Relaxed structures: Pb3SnSSe3

One point defect at a time was put into Pb3SnSSe3: Se-on-Sn antisite; S-on-Pb antisite (site 2 of 3); Pb vacancy (site 3 of 3). The perfect cell has 32 atoms. Its lattice was held, and the atoms relaxed.

Pb3SnSSe3 (P1), relaxed in HSE06:
32
Lattice="-7.1696 -6.4534 -0.0383 -5.9055 2.1511 -7.4037 1.2642 -8.6045 -7.3654" pbc="T T T"
Se -6.541 -8.606 -13.808
Sn -8.65 -10.754 -13.089
Se -10.408 -8.605 -12.03
Se -3.238 -6.454 -11.992
Pb -5.341 -8.604 -11.138
Pb -5.341 -4.301 -11.138
Se -7.204 -10.756 -10.128
Se -7.204 -6.453 -10.128
Pb -9.253 -8.604 -9.27
Pb -9.253 -4.302 -9.27
Pb -2.083 -6.453 -9.232
S -3.847 -8.606 -8.162
S -11.017 -6.454 -8.201
S -3.847 -4.303 -8.162
Pb -5.914 -10.755 -7.459
Pb -5.914 -6.453 -7.459
Pb -5.914 -2.15 -7.459
Se -7.805 -8.606 -6.443
Se -0.635 -6.455 -6.405
Se -7.805 -4.304 -6.443
Sn -2.744 -8.603 -5.686
Sn -9.914 -6.452 -5.724
Sn -2.744 -4.301 -5.686
Se -4.503 -6.454 -4.627
Se -4.503 -2.152 -4.627
Pb -6.606 -8.604 -3.772
Pb -6.606 -4.301 -3.772
Se -8.469 -6.453 -2.763
Se -1.299 -4.302 -2.724
Pb -3.348 -2.151 -1.867
S -5.111 -4.303 -0.797
Pb -7.178 -6.453 -0.093

Pb3SnSSe3 (P1), relaxed in PBEsol:
32
Lattice="-7.048 -6.3721 0.0014 -5.7651 2.124 -7.2495 1.2829 -8.4961 -7.2509" pbc="T T T"
Se -6.393 -8.498 -13.559
Sn -8.347 -10.62 -12.743
Se -10.187 -8.496 -11.815
Se -3.139 -6.372 -11.817
Pb -5.107 -8.495 -10.827
Pb -5.107 -4.247 -10.827
Se -7.089 -10.619 -10.016
Se -7.089 -6.371 -10.016
Pb -9.044 -8.496 -9.019
Pb -1.996 -6.372 -9.02
Pb -9.044 -4.248 -9.019
S -3.819 -8.497 -8.103
S -10.867 -6.373 -8.101
S -3.819 -4.249 -8.103
Pb -5.741 -10.621 -7.289
Pb -5.741 -6.373 -7.289
Pb -5.741 -2.125 -7.289
Se -7.676 -8.498 -6.308
Se -0.628 -6.374 -6.309
Se -7.676 -4.25 -6.308
Sn -2.582 -8.496 -5.494
Sn -9.63 -6.372 -5.492
Sn -2.582 -4.248 -5.494
Se -4.422 -6.372 -4.566
Se -4.422 -2.124 -4.566
Pb -6.39 -8.495 -3.576
Pb -6.39 -4.247 -3.576
Se -8.372 -6.371 -2.765
Se -1.324 -4.247 -2.766
Pb -3.279 -2.124 -1.769
S -5.102 -4.249 -0.852
Pb -7.024 -6.373 -0.038

Pb3SnSSe3 (P1), relaxed in r2SCAN:
32
Lattice="-7.1771 -6.4626 -0.0429 -5.9163 2.1542 -7.4129 1.2608 -8.6168 -7.37" pbc="T T T"
Se -6.559 -8.619 -13.824
Sn -8.667 -10.769 -13.104
Se -10.425 -8.618 -12.048
Se -3.248 -6.463 -12.005
Pb -5.352 -8.616 -11.146
Pb -5.352 -4.307 -11.146
Se -7.218 -10.771 -10.141
Se -7.218 -6.463 -10.141
Pb -9.268 -8.616 -9.284
Pb -9.268 -4.308 -9.284
Pb -2.091 -6.462 -9.241
S -3.857 -8.618 -8.171
S -11.034 -6.464 -8.214
S -3.857 -4.31 -8.171
Pb -5.926 -10.77 -7.468
Pb -5.926 -6.462 -7.468
Pb -5.926 -2.153 -7.468
Se -7.819 -8.619 -6.453
Se -7.819 -4.31 -6.453
Se -0.642 -6.464 -6.411
Sn -2.75 -8.615 -5.691
Sn -9.928 -6.461 -5.733
Sn -2.75 -4.307 -5.691
Se -4.509 -6.463 -4.635
Se -4.509 -2.155 -4.635
Pb -6.613 -8.616 -3.776
Pb -6.613 -4.307 -3.776
Se -8.479 -6.463 -2.771
Se -1.302 -4.309 -2.728
Pb -3.352 -2.154 -1.871
S -5.118 -4.31 -0.801
Pb -7.186 -6.462 -0.098

A neutral Se-on-Sn antisite in Pb3SnSSe3 (P1), 32-atom cell, relaxed in HSE06:
32
Lattice="-7.1696 -6.4534 -0.0383 -5.9055 2.1511 -7.4037 1.2642 -8.6045 -7.3654" pbc="T T T"
Se -6.595 -8.655 -13.74
Sn -8.37 -10.759 -12.934
Se -10.498 -8.551 -12.075
Se -3.327 -6.511 -12.095
Pb -5.173 -8.65 -11.063
Pb -5.402 -4.265 -11.019
Se -7.365 -10.747 -10.235
Se -7.413 -6.493 -10.209
Pb -9.218 -8.65 -9.267
Pb -2.13 -6.418 -9.251
Pb -9.175 -4.269 -9.197
S -4.22 -4.441 -8.585
S -11.271 -6.353 -8.367
S -4.02 -8.586 -8.235
Pb -5.672 -10.764 -7.491
Pb -12.905 -4.356 -7.499
Pb -5.728 -6.411 -7.446
Pb -5.856 -2.162 -7.357
Se -7.939 -8.798 -6.504
Se -0.886 -6.203 -6.539
Se -7.914 -4.296 -6.416
Se -2.075 -4.249 -5.875
Sn -2.743 -8.628 -5.469
Sn -9.857 -6.405 -5.442
Se -4.573 -6.489 -4.666
Se -4.515 -2.128 -4.492
Pb -6.368 -4.314 -3.687
Pb -6.489 -8.581 -3.628
Se -8.618 -6.417 -2.881
Se -1.292 -4.303 -2.487
Pb -3.243 -2.169 -1.825
S -5.294 -4.338 -0.981

A neutral Se-on-Sn antisite in Pb3SnSSe3 (P1), 32-atom cell, relaxed in PBEsol:
32
Lattice="-7.048 -6.3721 0.0014 -5.7651 2.124 -7.2495 1.2829 -8.4961 -7.2509" pbc="T T T"
Se -6.383 -8.504 -13.498
Sn -8.293 -10.622 -12.75
Se -3.172 -6.391 -11.859
Se -10.221 -8.483 -11.805
Pb -5.182 -4.246 -10.885
Pb -5.047 -8.545 -10.848
Se -7.141 -10.609 -10.003
Se -7.14 -6.459 -10.002
Pb -2.051 -6.358 -9.063
Pb -8.965 -4.207 -9.052
Pb -9.058 -8.567 -9.035
S -4.042 -4.367 -8.391
S -3.885 -8.511 -8.073
S -10.917 -6.242 -8.091
Pb -5.69 -10.639 -7.315
Pb -5.664 -6.329 -7.323
Pb -12.725 -4.273 -7.312
Pb -5.668 -2.157 -7.226
Se -0.945 -6.111 -6.317
Se -7.686 -4.239 -6.287
Se -7.89 -8.733 -6.216
Se -2.419 -4.219 -5.554
Sn -2.608 -8.499 -5.482
Sn -9.633 -6.364 -5.431
Se -4.31 -6.231 -4.614
Se -4.274 -2.216 -4.492
Pb -6.306 -4.247 -3.599
Pb -6.377 -8.49 -3.548
Se -8.368 -6.338 -2.766
Se -1.177 -4.185 -2.53
Pb -3.186 -2.139 -1.763
S -5.109 -4.259 -0.85

A neutral Se-on-Sn antisite in Pb3SnSSe3 (P1), 32-atom cell, relaxed in r2SCAN:
32
Lattice="-7.1771 -6.4626 -0.0429 -5.9163 2.1542 -7.4129 1.2608 -8.6168 -7.37" pbc="T T T"
Se -6.609 -8.672 -13.747
Sn -8.383 -10.771 -12.939
Se -10.519 -8.559 -12.092
Se -3.341 -6.523 -12.106
Pb -5.18 -8.663 -11.066
Pb -5.418 -4.27 -11.045
Se -7.385 -10.763 -10.245
Se -7.428 -6.504 -10.225
Pb -9.245 -8.661 -9.267
Pb -2.144 -6.427 -9.255
Pb -9.188 -4.276 -9.212
S -4.238 -4.447 -8.594
S -11.292 -6.358 -8.388
S -4.033 -8.602 -8.238
Pb -5.688 -10.785 -7.495
Pb -12.932 -4.354 -7.51
Pb -5.754 -6.427 -7.448
Pb -5.848 -2.169 -7.368
Se -7.948 -8.787 -6.519
Se -0.889 -6.24 -6.548
Se -7.929 -4.3 -6.426
Se -2.078 -4.253 -5.886
Sn -2.739 -8.644 -5.479
Sn -9.859 -6.412 -5.453
Se -4.571 -6.491 -4.677
Se -4.512 -2.139 -4.5
Pb -6.368 -4.319 -3.696
Pb -6.503 -8.592 -3.64
Se -8.633 -6.424 -2.892
Se -1.294 -4.305 -2.49
Pb -3.246 -2.172 -1.822
S -5.306 -4.343 -0.987

A neutral S-on-Pb antisite (site 2 of 3) in Pb3SnSSe3 (P1), 32-atom cell, relaxed in HSE06:
32
Lattice="-7.1696 -6.4534 -0.0383 -5.9055 2.1511 -7.4037 1.2642 -8.6045 -7.3654" pbc="T T T"
Se -6.806 -8.473 -13.844
Sn -8.638 -10.79 -12.958
Se -10.499 -8.62 -11.977
Se -3.361 -6.485 -12.002
Pb -5.346 -8.661 -10.969
Pb -5.172 -4.309 -11.039
Se -7.341 -6.493 -10.3
Se -7.291 -10.754 -10.02
Pb -9.168 -8.686 -9.252
Pb -1.973 -6.467 -9.231
Pb -9.363 -4.265 -9.118
S -4.096 -8.617 -8.423
S -11.322 -6.444 -8.366
S -4.112 -4.242 -8.36
Pb -5.787 -10.754 -7.46
Pb -5.847 -6.417 -7.499
Pb -5.793 -2.184 -7.505
Pb -12.973 -4.285 -7.427
Se -8.063 -4.432 -6.585
Se -7.865 -8.554 -6.425
Se -0.782 -6.492 -6.422
Sn -2.359 -4.292 -5.572
Sn -2.524 -8.627 -5.497
Sn -9.626 -6.434 -5.519
Se -4.646 -6.133 -4.76
Se -4.647 -2.413 -4.713
S -5.687 -4.281 -4
Pb -6.525 -8.608 -3.611
Se -8.632 -6.463 -2.876
Se -1.407 -4.255 -2.867
Pb -3.336 -2.086 -1.82
S -5.157 -4.341 -0.54

A neutral S-on-Pb antisite (site 2 of 3) in Pb3SnSSe3 (P1), 32-atom cell, relaxed in PBEsol:
32
Lattice="-7.048 -6.3721 0.0014 -5.7651 2.124 -7.2495 1.2829 -8.4961 -7.2509" pbc="T T T"
Se -6.569 -8.418 -13.524
Sn -8.395 -10.656 -12.674
Se -10.257 -8.482 -11.752
Se -3.238 -6.412 -11.791
Pb -5.189 -8.54 -10.776
Pb -5.063 -4.254 -10.829
Se -7.149 -6.384 -10.065
Se -7.089 -10.647 -9.895
Pb -8.965 -8.561 -9.062
Pb -1.93 -6.388 -9.081
Pb -9.123 -4.182 -8.937
S -3.906 -8.498 -8.129
S -11.013 -6.379 -8.103
S -3.929 -4.206 -8.119
Pb -5.673 -10.647 -7.31
Pb -5.739 -6.339 -7.345
Pb -5.716 -2.139 -7.337
Se -7.863 -4.326 -6.359
Se -7.72 -8.444 -6.274
Se -0.724 -6.413 -6.295
Sn -2.377 -4.239 -5.562
Sn -2.555 -8.511 -5.483
Sn -9.529 -6.345 -5.44
Se -4.467 -6.154 -4.638
Se -4.509 -2.343 -4.579
S -5.553 -4.258 -3.878
Pb -6.389 -8.459 -3.534
Se -8.446 -6.376 -2.771
Se -1.358 -4.21 -2.796
Pb -3.267 -2.096 -1.778
S -5.09 -4.256 -0.555
Pb -6.974 -6.344 -0.06

A neutral S-on-Pb antisite (site 2 of 3) in Pb3SnSSe3 (P1), 32-atom cell, relaxed in r2SCAN:
32
Lattice="-7.1771 -6.4626 -0.0429 -5.9163 2.1542 -7.4129 1.2608 -8.6168 -7.37" pbc="T T T"
Se -6.825 -8.48 -13.863
Sn -8.648 -10.808 -12.972
Se -10.517 -8.63 -11.991
Se -3.373 -6.487 -12.016
Pb -5.351 -8.681 -10.991
Pb -5.185 -4.313 -11.044
Se -7.359 -6.504 -10.316
Se -7.292 -10.78 -10.037
Pb -9.183 -8.702 -9.26
Pb -1.981 -6.473 -9.238
Pb -9.382 -4.264 -9.14
S -4.111 -8.624 -8.437
S -11.341 -6.456 -8.381
S -4.126 -4.249 -8.366
Pb -5.794 -10.77 -7.469
Pb -5.853 -6.429 -7.505
Pb -5.816 -2.185 -7.499
Pb -12.992 -4.288 -7.446
Se -8.087 -4.435 -6.592
Se -7.889 -8.564 -6.432
Se -0.795 -6.5 -6.425
Sn -2.367 -4.298 -5.568
Sn -2.536 -8.63 -5.492
Sn -9.646 -6.449 -5.519
Se -4.634 -6.178 -4.778
Se -4.651 -2.409 -4.721
S -5.689 -4.306 -4.004
Pb -6.521 -8.615 -3.621
Se -8.631 -6.459 -2.889
Se -1.418 -4.259 -2.871
Pb -3.341 -2.089 -1.826
S -5.163 -4.335 -0.547

A neutral Pb vacancy (site 3 of 3) in Pb3SnSSe3 (P1), 32-atom cell, relaxed in HSE06:
31
Lattice="-7.1696 -6.4534 -0.0383 -5.9055 2.1511 -7.4037 1.2642 -8.6045 -7.3654" pbc="T T T"
Se -6.662 -8.357 -13.697
Sn -8.505 -10.812 -12.808
Se -10.226 -8.503 -12.146
Se -3.22 -6.389 -12.12
Pb -5.437 -4.381 -11.186
Pb -5.303 -8.613 -11.115
Se -7.385 -6.408 -10.492
Se -7.182 -10.726 -10.293
Pb -9.331 -8.608 -9.11
Pb -9.27 -4.283 -9.147
S -11.146 -6.438 -8.451
S -3.992 -4.101 -8.11
S -3.84 -8.797 -7.904
Pb -5.757 -10.716 -7.354
Pb -5.853 -6.5 -7.416
Pb -12.971 -4.257 -7.416
Pb -5.848 -2.188 -7.446
Se -7.795 -8.604 -6.565
Se -7.787 -4.386 -6.566
Se -0.915 -6.663 -6.351
Sn -2.719 -4.313 -5.728
Sn -2.65 -8.629 -5.627
Sn -9.781 -6.405 -5.441
Se -4.408 -6.634 -4.878
Se -4.528 -2.104 -4.59
Pb -6.605 -8.583 -3.615
Pb -6.597 -4.247 -3.588
Se -8.511 -6.472 -2.935
Se -1.3 -4.328 -2.749
Pb -3.309 -2.17 -1.859
S -5.23 -4.287 -1.074

A neutral Pb vacancy (site 3 of 3) in Pb3SnSSe3 (P1), 32-atom cell, relaxed in PBEsol:
31
Lattice="-7.048 -6.3721 0.0014 -5.7651 2.124 -7.2495 1.2829 -8.4961 -7.2509" pbc="T T T"
Pb -11.499 -12.703 -14.485
Se -6.447 -8.416 -13.511
Sn -8.342 -10.643 -12.668
Se -10.156 -8.536 -11.863
Se -3.079 -6.377 -11.891
Pb -5.126 -4.291 -10.909
Pb -5.072 -8.52 -10.772
Se -7.031 -10.601 -10.064
Se -7.117 -6.392 -10.054
Pb -9.057 -8.558 -9.031
Pb -9.032 -4.246 -9.014
S -10.865 -6.38 -8.099
S -3.901 -8.601 -8.011
S -3.888 -4.134 -7.976
Pb -5.773 -10.617 -7.297
Pb -5.68 -6.358 -7.332
Pb -5.719 -2.114 -7.288
Se -7.708 -8.479 -6.325
Se -0.71 -6.414 -6.265
Se -7.686 -4.271 -6.313
Sn -2.581 -8.484 -5.563
Sn -2.587 -4.266 -5.563
Sn -9.607 -6.346 -5.435
Se -4.417 -6.385 -4.597
Se -4.385 -2.106 -4.567
Pb -6.411 -8.478 -3.556
Pb -6.402 -4.253 -3.552
Se -8.335 -6.391 -2.864
Se -1.308 -4.266 -2.76
Pb -3.25 -2.07 -1.75
S -5.083 -4.209 -0.844

A neutral Pb vacancy (site 3 of 3) in Pb3SnSSe3 (P1), 32-atom cell, relaxed in r2SCAN:
31
Lattice="-7.1771 -6.4626 -0.0429 -5.9163 2.1542 -7.4129 1.2608 -8.6168 -7.37" pbc="T T T"
Se -6.667 -8.382 -13.709
Sn -8.522 -10.834 -12.812
Se -10.261 -8.529 -12.158
Se -3.224 -6.406 -12.107
Pb -5.433 -4.374 -11.198
Pb -5.303 -8.631 -11.103
Se -7.385 -6.418 -10.483
Se -7.203 -10.757 -10.294
Pb -9.287 -4.291 -9.167
Pb -9.341 -8.617 -9.137
S -11.17 -6.45 -8.464
S -4.005 -4.112 -8.131
S -3.856 -8.806 -7.942
Pb -5.863 -6.504 -7.451
Pb -5.867 -2.184 -7.452
Pb -5.79 -10.739 -7.372
Pb -12.988 -4.264 -7.424
Se -7.813 -8.613 -6.577
Se -7.807 -4.391 -6.574
Se -0.905 -6.656 -6.377
Sn -2.724 -4.31 -5.746
Sn -2.654 -8.64 -5.643
Sn -9.794 -6.411 -5.44
Se -4.432 -6.629 -4.88
Se -4.53 -2.106 -4.595
Pb -6.615 -8.592 -3.628
Pb -6.595 -4.267 -3.604
Se -8.529 -6.47 -2.929
Se -1.298 -4.338 -2.745
Pb -3.312 -2.175 -1.853
S -5.239 -4.291 -1.074
